Relaxed structures: GaAlO3

The Al and Ga atoms of GaAlO3 were arranged in different patterns on the sites that they share. All patterns used one cell of 20 atoms with 8 of these sites, and the atoms and the lattice relaxed.

GaAlO3 (R-3), R-3 order with 62% unlike pairs, relaxed in PBEsol (VASP):
{"group": "R-3", "cell": {"a": 4.892, "c": 26.508}, "sites": [["Al", "6c", 0, 0, 0.1754], ["Al", "6c", 0, 0, 0.4278], ["Ga", "6c", 0, 0, 0.0738], ["Ga", "6c", 0, 0, 0.3212], ["O", "18f", 0.001, 0.3114, 0.1265], ["O", "18f", 0.0011, 0.7031, 0.3766]]}

GaAlO3 (R-3), R-3 order with 38% unlike pairs, relaxed in PBEsol (VASP):
{"group": "R-3", "cell": {"a": 4.888, "c": 26.507}, "sites": [["Al", "6c", 0, 0, 0.0747], ["Al", "6c", 0, 0, 0.1759], ["Ga", "6c", 0, 0, 0.3217], ["Ga", "6c", 0, 0, 0.4283], ["O", "18f", 0.0116, 0.7059, 0.874], ["O", "18f", 0.0118, 0.3147, 0.624]]}
